Relaxed structures: Ti2Ta2AlC3

The amount of N in Ti2Ta2AlC3 was varied, by putting it in place of one C atom (site 2 of 6) in cells of 64 and 16 atoms. In each cell the atoms and the lattice relaxed.

Ti2Ta2AlC3 (P3m1), relaxed in r2SCAN-L (VASP):
{"group": "P3m1", "cell": {"a": 3.101, "c": 23.828}, "sites": [["Al", "1a", 0, 0, 0.7469], ["Al", "1c", "2/3", "1/3", 0.2537], ["C", "1a", 0, 0, 0.1083], ["C", "1a", 0, 0, 0.3968], ["C", "1b", "1/3", "2/3", 0.5024], ["C", "1b", "1/3", "2/3", 0.9987], ["C", "1c", "2/3", "1/3", 0.6084], ["C", "1c", "2/3", "1/3", 0.8867], ["Ta", "1a", 0, 0, 0.9417], ["Ta", "1b", "1/3", "2/3", 0.1606], ["Ta", "1b", "1/3", "2/3", 0.3464], ["Ta", "1c", "2/3", "1/3", 0.0538], ["Ti", "1a", 0, 0, 0.5519], ["Ti", "1b", "1/3", "2/3", 0.653], ["Ti", "1b", "1/3", "2/3", 0.8399], ["Ti", "1c", "2/3", "1/3", 0.4507]]}

Ti2Ta2AlC3 (P3m1), relaxed in HISS (our DFT code):
{"group": "P3m1", "cell": {"a": 3.074, "c": 23.712}, "sites": [["Al", "1a", 0, 0, 0.7471], ["Al", "1c", "2/3", "1/3", 0.2537], ["C", "1a", 0, 0, 0.1076], ["C", "1a", 0, 0, 0.3977], ["C", "1b", "1/3", "2/3", 0.5026], ["C", "1b", "1/3", "2/3", 0.9987], ["C", "1c", "2/3", "1/3", 0.6081], ["C", "1c", "2/3", "1/3", 0.8869], ["Ta", "1a", 0, 0, 0.9423], ["Ta", "1b", "1/3", "2/3", 0.1596], ["Ta", "1b", "1/3", "2/3", 0.3472], ["Ta", "1c", "2/3", "1/3", 0.0535], ["Ti", "1a", 0, 0, 0.5511], ["Ti", "1b", "1/3", "2/3", 0.6522], ["Ti", "1b", "1/3", "2/3", 0.8411], ["Ti", "1c", "2/3", "1/3", 0.4505]]}

N substituting for C (site 2 of 6) in Ti2Ta2AlC3 (P3m1), 4.17% N, relaxed in r2SCAN (our DFT code):
{"group": "P3m1", "cell": {"a": 6.187, "c": 23.84}, "sites": [["Al", "1a", 0, 0, 0.2534], ["Al", "1c", "2/3", "1/3", 0.7477], ["Al", "3d", 0.1657, 0.3313, 0.7473], ["Al", "3d", 0.5001, 0.0001, 0.2534], ["C", "1a", 0, 0, 0.6079], ["C", "1b", "1/3", "2/3", 0.5021], ["C", "1b", "1/3", "2/3", 0.9987], ["C", "1c", "2/3", "1/3", 0.1079], ["C", "1c", "2/3", "1/3", 0.3964], ["C", "3d", 0.0001, 0.5001, 0.6081], ["C", "3d", 0.0002, 0.5001, 0.8873], ["C", "3d", 0.1666, 0.3332, 0.108], ["C", "3d", 0.1667, 0.3333, 0.3964], ["C", "3d", 0.3327, 0.1663, 0.9986], ["C", "3d", 0.3334, 0.1667, 0.502], ["N", "1a", 0, 0, 0.8879], ["Ta", "1a", 0, 0, 0.0537], ["Ta", "1b", "1/3", "2/3", 0.1597], ["Ta", "1b", "1/3", "2/3", 0.3466], ["Ta", "1c", "2/3", "1/3", 0.9423], ["Ta", "3d", 0.0004, 0.5002, 0.0537], ["Ta", "3d", 0.169, 0.338, 0.9424], ["Ta", "3d", 0.3333, 0.1667, 0.3466], ["Ta", "3d", 0.3334, 0.1667, 0.1596], ["Ti", "1a", 0, 0, 0.4507], ["Ti", "1b", "1/3", "2/3", 0.6529], ["Ti", "1b", "1/3", "2/3", 0.8406], ["Ti", "1c", "2/3", "1/3", 0.5516], ["Ti", "3d", 0.1667, 0.3334, 0.5516], ["Ti", "3d", 0.3306, 0.1653, 0.8417], ["Ti", "3d", 0.3333, 0.1666, 0.6526], ["Ti", "3d", 0.5, 0, 0.4506]]}

N substituting for C (site 2 of 6) in Ti2Ta2AlC3 (P3m1), 4.17% N, relaxed in PBEsol (our DFT code):
{"group": "P3m1", "cell": {"a": 6.157, "c": 23.687}, "sites": [["Al", "1a", 0, 0, 0.2538], ["Al", "1c", "2/3", "1/3", 0.7473], ["Al", "3d", 0.1659, 0.3319, 0.7469], ["Al", "3d", 0.5, 0.0001, 0.2538], ["C", "1a", 0, 0, 0.6077], ["C", "1b", "1/3", "2/3", 0.5023], ["C", "1b", "1/3", "2/3", 0.9983], ["C", "1c", "2/3", "1/3", 0.108], ["C", "1c", "2/3", "1/3", 0.3973], ["C", "3d", 0.0001, 0.5001, 0.6078], ["C", "3d", 0.0002, 0.5001, 0.8867], ["C", "3d", 0.1666, 0.3332, 0.1082], ["C", "3d", 0.1667, 0.3333, 0.3973], ["C", "3d", 0.3328, 0.1664, 0.9983], ["C", "3d", 0.3334, 0.1667, 0.5023], ["N", "1a", 0, 0, 0.8871], ["Ta", "1a", 0, 0, 0.0535], ["Ta", "1b", "1/3", "2/3", 0.1596], ["Ta", "1b", "1/3", "2/3", 0.3474], ["Ta", "1c", "2/3", "1/3", 0.942], ["Ta", "3d", 0.0003, 0.5001, 0.0536], ["Ta", "3d", 0.1684, 0.3368, 0.942], ["Ta", "3d", 0.3333, 0.1667, 0.3474], ["Ta", "3d", 0.3334, 0.1667, 0.1595], ["Ti", "1a", 0, 0, 0.4512], ["Ti", "1b", "1/3", "2/3", 0.6524], ["Ti", "1b", "1/3", "2/3", 0.8403], ["Ti", "1c", "2/3", "1/3", 0.5517], ["Ti", "3d", 0.1667, 0.3334, 0.5517], ["Ti", "3d", 0.3304, 0.1652, 0.8414], ["Ti", "3d", 0.3333, 0.1666, 0.6522], ["Ti", "3d", 0.5, 0, 0.4512]]}

N substituting for C (site 2 of 6) in Ti2Ta2AlC3 (P3m1), 4.17% N, relaxed in HISS (our DFT code):
{"group": "P3m1", "cell": {"a": 6.142, "c": 23.708}, "sites": [["Al", "1a", 0, 0, 0.2536], ["Al", "1c", "2/3", "1/3", 0.7475], ["Al", "3d", 0.1656, 0.3313, 0.7472], ["Al", "3d", 0.5, 0.0001, 0.2536], ["C", "1a", 0, 0, 0.608], ["C", "1b", "1/3", "2/3", 0.5026], ["C", "1b", "1/3", "2/3", 0.9985], ["C", "1c", "2/3", "1/3", 0.1074], ["C", "1c", "2/3", "1/3", 0.3976], ["C", "3d", 0.0002, 0.5001, 0.6082], ["C", "3d", 0.0003, 0.5001, 0.8865], ["C", "3d", 0.1665, 0.3331, 0.1075], ["C", "3d", 0.1667, 0.3333, 0.3976], ["C", "3d", 0.3326, 0.1663, 0.9983], ["C", "3d", 0.3334, 0.1667, 0.5026], ["N", "1a", 0, 0, 0.8872], ["Ta", "1a", 0, 0, 0.0533], ["Ta", "1b", "1/3", "2/3", 0.1594], ["Ta", "1b", "1/3", "2/3", 0.3472], ["Ta", "1c", "2/3", "1/3", 0.9421], ["Ta", "3d", 0.0004, 0.5002, 0.0533], ["Ta", "3d", 0.1691, 0.3382, 0.9422], ["Ta", "3d", 0.3334, 0.1667, 0.1594], ["Ta", "3d", 0.3334, 0.1667, 0.3471], ["Ti", "1a", 0, 0, 0.4508], ["Ti", "1b", "1/3", "2/3", 0.6529], ["Ti", "1b", "1/3", "2/3", 0.8406], ["Ti", "1c", "2/3", "1/3", 0.5515], ["Ti", "3d", 0.1667, 0.3333, 0.5515], ["Ti", "3d", 0.3311, 0.1656, 0.8416], ["Ti", "3d", 0.3332, 0.1666, 0.6526], ["Ti", "3d", 0.5, 0, 0.4508]]}

N substituting for C (site 2 of 6) in Ti2Ta2AlC3 (P3m1), 4.17% N, relaxed in HSE06 (our DFT code):
{"group": "P3m1", "cell": {"a": 6.165, "c": 23.76}, "sites": [["Al", "1a", 0, 0, 0.2536], ["Al", "1c", "2/3", "1/3", 0.7475], ["Al", "3d", 0.1657, 0.3314, 0.7472], ["Al", "3d", 0.5, 0.0001, 0.2536], ["C", "1a", 0, 0, 0.608], ["C", "1b", "1/3", "2/3", 0.5025], ["C", "1b", "1/3", "2/3", 0.9984], ["C", "1c", "2/3", "1/3", 0.1076], ["C", "1c", "2/3", "1/3", 0.3974], ["C", "3d", 0.0002, 0.5001, 0.6082], ["C", "3d", 0.0003, 0.5002, 0.8866], ["C", "3d", 0.1666, 0.3332, 0.1078], ["C", "3d", 0.1667, 0.3333, 0.3974], ["C", "3d", 0.3327, 0.1664, 0.9983], ["C", "3d", 0.3334, 0.1667, 0.5025], ["N", "1a", 0, 0, 0.8871], ["Ta", "1a", 0, 0, 0.0535], ["Ta", "1b", "1/3", "2/3", 0.1595], ["Ta", "1b", "1/3", "2/3", 0.3472], ["Ta", "1c", "2/3", "1/3", 0.942], ["Ta", "3d", 0.0004, 0.5002, 0.0535], ["Ta", "3d", 0.1688, 0.3376, 0.9421], ["Ta", "3d", 0.3334, 0.1667, 0.3472], ["Ta", "3d", 0.3334, 0.1667, 0.1594], ["Ti", "1a", 0, 0, 0.4509], ["Ti", "1b", "1/3", "2/3", 0.6528], ["Ti", "1b", "1/3", "2/3", 0.8404], ["Ti", "1c", "2/3", "1/3", 0.5516], ["Ti", "3d", 0.1666, 0.3333, 0.5515], ["Ti", "3d", 0.3309, 0.1654, 0.8415], ["Ti", "3d", 0.3331, 0.1666, 0.6525], ["Ti", "3d", 0.5, 0, 0.4509]]}

N substituting for C (site 2 of 6) in Ti2Ta2AlC3 (P3m1), 16.7% N, relaxed in r2SCAN (our DFT code):
16
Lattice="3.0887 0 0 -1.5443 2.6749 0 0 0 23.7981" pbc="T T T"
Ta 1.544 0.892 1.268
C 0 0 2.555
Ta 0 1.783 3.777
Al 1.544 0.892 6.024
Ta 0 1.783 8.247
C 0 0 9.438
Ti 1.544 0.892 10.732
C 0 1.783 11.956
Ti 0 0 13.143
C 1.544 0.892 14.481
Ti 0 1.783 15.552
Al 0 0 17.803
Ti 0 1.783 20.05
N 1.544 0.892 21.108
Ta 0 0 22.417
C 0 1.783 23.734

N substituting for C (site 2 of 6) in Ti2Ta2AlC3 (P3m1), 16.7% N, relaxed in PBEsol (our DFT code):
16
Lattice="3.0737 0 0 -1.5368 2.6619 0 0 0 23.65" pbc="T T T"
Ta 1.537 0.887 1.258
C 0 0 2.542
Ta 0 1.775 3.751
Al 1.537 0.887 5.996
Ta 0 1.775 8.214
C 0 0 9.399
Ti 1.537 0.887 10.677
C 0 1.775 11.886
Ti 0 0 13.063
C 1.537 0.887 14.383
Ti 0 1.775 15.445
Al 0 0 17.681
Ti 0 1.775 19.924
N 1.537 0.887 20.962
Ta 0 0 22.264
C 0 1.775 23.58

N substituting for C (site 2 of 6) in Ti2Ta2AlC3 (P3m1), 16.7% N, relaxed in r2SCAN-L (VASP):
16
Lattice="3.0947 0 0 -1.5474 2.6801 0 0 0 23.7794" pbc="T T T"
Ta 1.547 0.893 1.27
C 0 0 2.561
Ta 0 1.787 3.793
Al 1.547 0.893 6.026
Ta 0 1.787 8.235
C 0 0 9.438
Ti 1.547 0.893 10.727
C 0 1.787 11.953
Ti 0 0 13.141
C 1.547 0.893 14.475
Ti 0 1.787 15.552
Al 0 0 17.777
Ti 0 1.787 20.008
N 1.547 0.893 21.07
Ta 0 0 22.387
C 0 1.787 23.712

N substituting for C (site 2 of 6) in Ti2Ta2AlC3 (P3m1), 16.7% N, relaxed in HISS (our DFT code):
16
Lattice="3.0654 0 0 -1.5327 2.6547 0 0 0 23.6786" pbc="T T T"
Ta 1.533 0.885 1.253
C 0 0 2.531
Ta 0 1.77 3.752
Al 1.533 0.885 5.999
Ta 0 1.77 8.221
C 0 0 9.423
Ti 1.533 0.885 10.681
C 0 1.77 11.913
Ti 0 0 13.072
C 1.533 0.885 14.415
Ti 0 1.77 15.471
Al 0 0 17.714
Ti 0 1.77 19.941
N 1.533 0.885 20.98
Ta 0 0 22.295
C 0 1.77 23.609

N substituting for C (site 2 of 6) in Ti2Ta2AlC3 (P3m1), 16.7% N, relaxed in HSE06 (our DFT code):
16
Lattice="3.0778 0 0 -1.5389 2.6654 0 0 0 23.7214" pbc="T T T"
Ta 1.539 0.888 1.259
C 0 0 2.542
Ta 0 1.777 3.759
Al 1.539 0.888 6.012
Ta 0 1.777 8.238
C 0 0 9.434
Ti 1.539 0.888 10.702
C 0 1.777 11.93
Ti 0 0 13.095
C 1.539 0.888 14.437
Ti 0 1.777 15.497
Al 0 0 17.741
Ti 0 1.777 19.981
N 1.539 0.888 21.021
Ta 0 0 22.333
C 0 1.777 23.651
